Relaxed structures: NaBr

In NaBr, every Br atom was replaced by F, Cl or I. Each began in the structure of NaBr, and the atoms and the lattice relaxed within its symmetry.

NaCl (Fm-3m), relaxed in PBE (VASP):
{"group": "Fm-3m", "cell": {"a": 5.693}, "sites": [["Cl", "4b", 0, 0, 0.5], ["Na", "4a", 0, 0, 0]]}

NaI (Fm-3m), relaxed in PBE (VASP):
{"group": "Fm-3m", "cell": {"a": 6.531}, "sites": [["I", "4b", 0, 0, 0.5], ["Na", "4a", 0, 0, 0]]}

NaCl (Fm-3m), held on the lattice of NaBr, relaxed in PBE (VASP):
{"group": "Fm-3m", "cell": {"a": 6.036}, "sites": [["Cl", "4b", 0, 0, 0.5], ["Na", "4a", 0, 0, 0]]}
